Crystal record: Sn5Ge3O8 (Pmm2)

The starting structure is that of SnO (Cmce), with 3/8 of the Sn replaced by Ge in one ordered arrangement.

How was it computed?
The geometry is from r2SCAN+rVV10 (VASP, 520 eV cutoff) under symmetry constraints. Single-point runs followed with G0W0@r2SCAN (VASP). Values from rev-vdW-DF2 (VASP) follow a separate relaxation.

Computing times, on virtual CPUs of a shared Intel Xeon server
Method | k-points | One run
r2SCAN+rVV10 (VASP) | 5×5×3 | 4.5 min on 8 CPUs
rev-vdW-DF2 (VASP) | 5×5×3 | 5.4 min on 2 CPUs
r2SCAN (VASP) | 5×5×3 | 6.2 min on 1 CPU
TM (VASP) | 5×5×3 | 5.6 min on 2 CPUs
HSE06 (VASP) | 3×3×2 | 7.2 min on 16 CPUs
G0W0@r2SCAN (VASP) | 4×4×2 | 46 min on 16 CPUs
One run is the wall time to compute the 16-atom cell from scratch, at fixed geometry with those k-points, plus any analysis of its bands, orbitals and charges, which differs between methods.

The G0W0@r2SCAN gap is rough, as its basis and k-mesh aren't fully converged.

Where are the atoms?
data_Sn5Ge3O8
_symmetry_space_group_name_H-M 'Pmm2'
_symmetry_Int_Tables_number 25
_cell_length_a 5.234
_cell_length_b 5.241
_cell_length_c 9.261
_cell_angle_alpha 90
_cell_angle_beta 90
_cell_angle_gamma 90
loop_
_atom_site_label
_atom_site_fract_x
_atom_site_fract_y
_atom_site_fract_z
O1 0.2548 0.2451 0.7547
O2 0.25 0.2406 0.2486
Ge1 0.5 0 0.8597
Ge2 0.5 0 0.3529
Ge3 0 0 0.1433
Sn1 0.5 0.5 0.1191
Sn2 0.5 0.5 0.6263
Sn3 0 0.5 0.8831
Sn4 0 0 0.6261
Sn5 0 0.5 0.3766

What does the calculation predict?
Property | r2SCAN+rVV10 | G0W0@r2SCAN | rev-vdW-DF2
Band gap (eV) | 0.35 | 0.60 | 0.53
Formation energy (eV/atom) | −1.342 | n/a | −1.363
Volume per atom (Å³) | 15.88 | n/a | 16.61
Harmonic-mean electron mass (m_e) | 0.238 | n/a | 0.279
Harmonic-mean hole mass (m_e) | 1.21 | n/a | 1.30
Highest TO phonon at Γ (cm⁻¹) | n/a | n/a | 532

In r2SCAN+rVV10 the valence edge is mainly O p and Sn s.

What is known of its stability?
At 0 K, rev-vdW-DF2 finds it unstable against strain.